Relaxed structures: NbZrGe2O8

Hydrostatic pressure was applied to NbZrGe2O8. The atoms and the lattice relaxed at each pressure.

NbZrGe2O8 (P-4m2), at 1.5 GPa, relaxed in PBEsol (VASP):
{"group": "P-4m2", "cell": {"a": 3.452, "c": 10.489}, "sites": [["Ge", "2f", 0.5, 0.5, 0.2446], ["Nb", "1d", 0, 0, 0.5], ["O", "2g", 0, 0.5, 0.0955], ["O", "2g", 0, 0.5, 0.3383], ["O", "2g", 0, 0.5, 0.5811], ["O", "2g", 0, 0.5, 0.8311], ["Zr", "1a", 0, 0, 0]]}

NbZrGe2O8 (P-4m2), at 3 GPa, relaxed in PBEsol (VASP):
{"group": "P-4m2", "cell": {"a": 3.445, "c": 10.439}, "sites": [["Ge", "2f", 0.5, 0.5, 0.2448], ["Nb", "1d", 0, 0, 0.5], ["O", "2g", 0, 0.5, 0.0963], ["O", "2g", 0, 0.5, 0.3388], ["O", "2g", 0, 0.5, 0.582], ["O", "2g", 0, 0.5, 0.8315], ["Zr", "1a", 0, 0, 0]]}

NbZrGe2O8 (P-4m2), at 4.5 GPa, relaxed in PBEsol (VASP):
{"group": "P-4m2", "cell": {"a": 3.438, "c": 10.393}, "sites": [["Ge", "2f", 0.5, 0.5, 0.2451], ["Nb", "1d", 0, 0, 0.5], ["O", "2g", 0, 0.5, 0.0969], ["O", "2g", 0, 0.5, 0.3393], ["O", "2g", 0, 0.5, 0.5829], ["O", "2g", 0, 0.5, 0.8318], ["Zr", "1a", 0, 0, 0]]}

NbZrGe2O8 (P-4m2), at 6 GPa, relaxed in PBEsol (VASP):
{"group": "P-4m2", "cell": {"a": 3.431, "c": 10.35}, "sites": [["Ge", "2f", 0.5, 0.5, 0.2453], ["Nb", "1d", 0, 0, 0.5], ["O", "2g", 0, 0.5, 0.0976], ["O", "2g", 0, 0.5, 0.3397], ["O", "2g", 0, 0.5, 0.5837], ["O", "2g", 0, 0.5, 0.8322], ["Zr", "1a", 0, 0, 0]]}
